Orthorhombic K2InGaH4 from first principles

K2InGaH4 was derived from KGaH2 (Cmcm) by replacing 50% of the Ga by In in an ordered pattern. Relaxed with PBEsol (GPAW) in place of PBEsol (our DFT code), this cell has a mean distance from Ga to its 2 nearest neighbours of 1.68 Å in place of 1.64 Å, so its geometry is uncertain.

Method
We optimised the atoms and lattice with plane-wave HSE06 in our DFT code, keeping the symmetry. For comparison we relaxed it with r2SCAN (our DFT code) and the machine-learned potential MACE-MPA-0.

Computing times, on virtual CPUs of a shared AMD EPYC server
Method | k-points | One run
HSE06 (our DFT code) | 5×5×6 | 65 s on 2 CPUs
r2SCAN (our DFT code) | 5×5×6 | 47 s on 1 CPU
rSCAN (VASP) | 5×5×6 | not given
PBEsol0 (our DFT code) | 3×3×4 | 55 s on 1 CPU
MACE-MPA-0 | n/a | under 1 s on 1 CPU
One run is the wall time to compute the 8-atom cell from scratch, at fixed geometry with those k-points, plus any analysis of its bands, orbitals and charges, which differs between methods. Semilocal runs correct the energies, forces and stresses of PBEsol0 (our DFT code) for a coarse k-mesh, and a single run's time leaves them out.

Structure
The crystal is orthorhombic (Amm2). Its primitive cell in POSCAR format:
K2InGaH4
1.0
2.7612 -6.1976 0
2.7612 6.1976 0
0 0 4.7578
H K In Ga
4 2 1 1
Direct
0.892 0.5986 0.25
0.131 0.4148 0.75
0.5852 0.869 0.75
0.4014 0.108 0.25
0.8458 0.1542 0.25
0.1531 0.8469 0.75
0.547 0.453 0.25
0.4444 0.5556 0.75

Properties
Band gap (eV): HSE06 gives 1.61, r2SCAN gives 1.35
Formation energy (eV/atom): HSE06 gives −0.209, r2SCAN gives −0.262, MACE-MPA-0 gives −0.214
Volume per atom (Å³): HSE06 gives 20.35, r2SCAN gives 19.85, MACE-MPA-0 gives 20.65
Bulk modulus (GPa): MACE-MPA-0 gives 18
Harmonic-mean electron mass (m_e): r2SCAN gives 0.140
Shear modulus (GPa): MACE-MPA-0 gives 10

In HSE06 the gap is direct. The hybrid PBEsol0 in our DFT code disagrees on the band gap, giving 2.38 eV. Local-orbital LDA in the program SIESTA disagrees on the volume per atom, giving 17.94 Å³.

Stability
At 0 K, HSE06 finds no imaginary vibration at the zone centre. Its HSE06 energy of mixing from KGaH2 and KInH2 in the Cmcm structure is +4 meV/atom.